Relaxed structures: Bi5SbTe9

In Bi5SbTe9, one Bi atom in 15 (site 4 of 5) was replaced by Zr or Sn. All runs used one cell of 45 atoms, in which the atoms and the lattice relaxed.

Bi5SbTe9 (P3m1), relaxed in r2SCAN+D3(BJ):
{"group": "P3m1", "cell": {"a": 4.375, "c": 31.364}, "sites": [["Bi", "1a", 0, 0, 0.5997], ["Bi", "1b", "1/3", "2/3", 0.7302], ["Bi", "1b", "1/3", "2/3", 0.9354], ["Bi", "1c", "2/3", "1/3", 0.066], ["Bi", "1c", "2/3", "1/3", 0.271], ["Sb", "1a", 0, 0, 0.3981], ["Te", "1a", 0, 0, 0.0006], ["Te", "1a", 0, 0, 0.216], ["Te", "1a", 0, 0, 0.785], ["Te", "1b", "1/3", "2/3", 0.1207], ["Te", "1b", "1/3", "2/3", 0.3364], ["Te", "1b", "1/3", "2/3", 0.5448], ["Te", "1c", "2/3", "1/3", 0.4505], ["Te", "1c", "2/3", "1/3", 0.6649], ["Te", "1c", "2/3", "1/3", 0.8806]]}

Bi5SbTe9 (P3m1), relaxed in rVV10:
{"group": "P3m1", "cell": {"a": 4.474, "c": 31.038}, "sites": [["Bi", "1a", 0, 0, 0.4017], ["Bi", "1b", "1/3", "2/3", 0.7309], ["Bi", "1b", "1/3", "2/3", 0.9325], ["Bi", "1c", "2/3", "1/3", 0.0663], ["Bi", "1c", "2/3", "1/3", 0.2679], ["Sb", "1a", 0, 0, 0.6001], ["Te", "1a", 0, 0, 0.2117], ["Te", "1a", 0, 0, 0.7873], ["Te", "1a", 0, 0, 0.9995], ["Te", "1b", "1/3", "2/3", 0.1225], ["Te", "1b", "1/3", "2/3", 0.3349], ["Te", "1b", "1/3", "2/3", 0.5463], ["Te", "1c", "2/3", "1/3", 0.458], ["Te", "1c", "2/3", "1/3", 0.664], ["Te", "1c", "2/3", "1/3", 0.8763]]}

Bi5SbTe9 (P3m1), relaxed in r2SCAN+D3(BJ)-ATM:
{"group": "P3m1", "cell": {"a": 4.379, "c": 31.521}, "sites": [["Bi", "1a", 0, 0, 0.5998], ["Bi", "1b", "1/3", "2/3", 0.0658], ["Bi", "1b", "1/3", "2/3", 0.2713], ["Bi", "1c", "2/3", "1/3", 0.7299], ["Bi", "1c", "2/3", "1/3", 0.9357], ["Sb", "1a", 0, 0, 0.3979], ["Te", "1a", 0, 0, 0.0007], ["Te", "1a", 0, 0, 0.2166], ["Te", "1a", 0, 0, 0.7844], ["Te", "1b", "1/3", "2/3", 0.45], ["Te", "1b", "1/3", "2/3", 0.6648], ["Te", "1b", "1/3", "2/3", 0.8812], ["Te", "1c", "2/3", "1/3", 0.1202], ["Te", "1c", "2/3", "1/3", 0.3364], ["Te", "1c", "2/3", "1/3", 0.5453]]}

Zr substituting for Bi (site 4 of 5) in Bi5SbTe9 (P3m1), 1 in 15, spin-polarized, relaxed in r2SCAN+D3(BJ):
{"group": "P31m", "cell": {"a": 7.571, "c": 31.217}, "sites": [["Bi", "1a", 0, 0, 0.0659], ["Bi", "2b", "1/3", "2/3", 0.0657], ["Bi", "2b", "1/3", "2/3", 0.2673], ["Bi", "3c", 0, 0.3332, 0.7288], ["Bi", "3c", 0, 0.3333, 0.9345], ["Bi", "3c", 0, 0.6672, 0.3994], ["Sb", "3c", 0, 0.6666, 0.6013], ["Te", "1a", 0, 0, 0.454], ["Te", "1a", 0, 0, 0.6629], ["Te", "1a", 0, 0, 0.8793], ["Te", "2b", "1/3", "2/3", 0.4542], ["Te", "2b", "1/3", "2/3", 0.6628], ["Te", "2b", "1/3", "2/3", 0.8794], ["Te", "3c", 0, 0.3195, 0.3318], ["Te", "3c", 0, 0.3334, 0.5486], ["Te", "3c", 0, 0.3341, 0.1207], ["Te", "3c", 0, 0.6666, 0.784], ["Te", "3c", 0, 0.6669, 0.0001], ["Te", "3c", 0, 0.691, 0.2188], ["Zr", "1a", 0, 0, 0.2753]]}

Zr substituting for Bi (site 4 of 5) in Bi5SbTe9 (P3m1), 1 in 15, spin-polarized, relaxed in rVV10 (doubtful):
{"group": "P31m", "cell": {"a": 7.744, "c": 30.923}, "sites": [["Bi", "1a", 0, 0, 0.0671], ["Bi", "2b", "1/3", "2/3", 0.0668], ["Bi", "2b", "1/3", "2/3", 0.2662], ["Bi", "3c", 0, 0.3333, 0.7307], ["Bi", "3c", 0, 0.3334, 0.9327], ["Bi", "3c", 0, 0.6682, 0.402], ["Sb", "3c", 0, 0.6668, 0.5997], ["Te", "1a", 0, 0, 0.458], ["Te", "1a", 0, 0, 0.6629], ["Te", "1a", 0, 0, 0.8762], ["Te", "2b", "1/3", "2/3", 0.4571], ["Te", "2b", "1/3", "2/3", 0.6629], ["Te", "2b", "1/3", "2/3", 0.8763], ["Te", "3c", 0, 0.316, 0.3311], ["Te", "3c", 0, 0.3336, 0.5454], ["Te", "3c", 0, 0.3346, 0.123], ["Te", "3c", 0, 0.6666, 0.7871], ["Te", "3c", 0, 0.667, 0.9998], ["Te", "3c", 0, 0.694, 0.2163], ["Zr", "1a", 0, 0, 0.2735]]}

Zr substituting for Bi (site 4 of 5) in Bi5SbTe9 (P3m1), 1 in 15, spin-polarized, relaxed in r2SCAN+D3(BJ)-ATM:
{"group": "P31m", "cell": {"a": 7.58, "c": 31.373}, "sites": [["Bi", "1a", 0, 0, 0.0657], ["Bi", "2b", "1/3", "2/3", 0.0654], ["Bi", "2b", "1/3", "2/3", 0.2675], ["Bi", "3c", 0, 0.3333, 0.7285], ["Bi", "3c", 0, 0.3334, 0.9348], ["Bi", "3c", 0, 0.667, 0.3992], ["Sb", "3c", 0, 0.6667, 0.6015], ["Te", "1a", 0, 0, 0.4535], ["Te", "1a", 0, 0, 0.6629], ["Te", "1a", 0, 0, 0.8799], ["Te", "2b", "1/3", "2/3", 0.4537], ["Te", "2b", "1/3", "2/3", 0.6628], ["Te", "2b", "1/3", "2/3", 0.88], ["Te", "3c", 0, 0.3192, 0.3319], ["Te", "3c", 0, 0.3334, 0.5491], ["Te", "3c", 0, 0.3341, 0.1202], ["Te", "3c", 0, 0.6667, 0.7834], ["Te", "3c", 0, 0.667, 0.0001], ["Te", "3c", 0, 0.691, 0.2193], ["Zr", "1a", 0, 0, 0.2755]]}

Sn substituting for Bi (site 4 of 5) in Bi5SbTe9 (P3m1), 1 in 15, relaxed in r2SCAN+D3(BJ):
{"group": "P31m", "cell": {"a": 7.559, "c": 31.304}, "sites": [["Bi", "1a", 0, 0, 0.0658], ["Bi", "2b", "1/3", "2/3", 0.0655], ["Bi", "2b", "1/3", "2/3", 0.2689], ["Bi", "3c", 0, 0.3332, 0.7289], ["Bi", "3c", 0, 0.3335, 0.9343], ["Bi", "3c", 0, 0.6655, 0.3996], ["Sb", "3c", 0, 0.6665, 0.6012], ["Sn", "1a", 0, 0, 0.2705], ["Te", "1a", 0, 0, 0.4547], ["Te", "1a", 0, 0, 0.6634], ["Te", "1a", 0, 0, 0.8793], ["Te", "2b", "1/3", "2/3", 0.455], ["Te", "2b", "1/3", "2/3", 0.6633], ["Te", "2b", "1/3", "2/3", 0.8793], ["Te", "3c", 0, 0.33, 0.3343], ["Te", "3c", 0, 0.3333, 0.5486], ["Te", "3c", 0, 0.3351, 0.1206], ["Te", "3c", 0, 0.6666, 0.7842], ["Te", "3c", 0, 0.6675, 0], ["Te", "3c", 0, 0.6751, 0.2157]]}

Sn substituting for Bi (site 4 of 5) in Bi5SbTe9 (P3m1), 1 in 15, relaxed in rVV10:
{"group": "P31m", "cell": {"a": 7.735, "c": 30.974}, "sites": [["Bi", "1a", 0, 0, 0.0675], ["Bi", "2b", "1/3", "2/3", 0.0671], ["Bi", "2b", "1/3", "2/3", 0.267], ["Bi", "3c", 0, 0.3331, 0.7307], ["Bi", "3c", 0, 0.3333, 0.9328], ["Bi", "3c", 0, 0.6656, 0.4009], ["Sb", "3c", 0, 0.6665, 0.5994], ["Sn", "1a", 0, 0, 0.2682], ["Te", "1a", 0, 0, 0.4581], ["Te", "1a", 0, 0, 0.6639], ["Te", "1a", 0, 0, 0.8761], ["Te", "2b", "1/3", "2/3", 0.4579], ["Te", "2b", "1/3", "2/3", 0.6638], ["Te", "2b", "1/3", "2/3", 0.8762], ["Te", "3c", 0, 0.3326, 0.3349], ["Te", "3c", 0, 0.3332, 0.5453], ["Te", "3c", 0, 0.3349, 0.1237], ["Te", "3c", 0, 0.6667, 0.7876], ["Te", "3c", 0, 0.6674, 0.9999], ["Te", "3c", 0, 0.6713, 0.2121]]}

Sn substituting for Bi (site 4 of 5) in Bi5SbTe9 (P3m1), 1 in 15, relaxed in r2SCAN+D3(BJ)-ATM:
{"group": "P31m", "cell": {"a": 7.569, "c": 31.44}, "sites": [["Bi", "1a", 0, 0, 0.0657], ["Bi", "2b", "1/3", "2/3", 0.0653], ["Bi", "2b", "1/3", "2/3", 0.2691], ["Bi", "3c", 0, 0.3332, 0.7286], ["Bi", "3c", 0, 0.3334, 0.9347], ["Bi", "3c", 0, 0.6656, 0.3993], ["Sb", "3c", 0, 0.6666, 0.6014], ["Sn", "1a", 0, 0, 0.2707], ["Te", "1a", 0, 0, 0.4543], ["Te", "1a", 0, 0, 0.6634], ["Te", "1a", 0, 0, 0.8799], ["Te", "2b", "1/3", "2/3", 0.4544], ["Te", "2b", "1/3", "2/3", 0.6633], ["Te", "2b", "1/3", "2/3", 0.8798], ["Te", "3c", 0, 0.3303, 0.3343], ["Te", "3c", 0, 0.3333, 0.549], ["Te", "3c", 0, 0.335, 0.1202], ["Te", "3c", 0, 0.6666, 0.7837], ["Te", "3c", 0, 0.6675, 0], ["Te", "3c", 0, 0.6753, 0.2162]]}
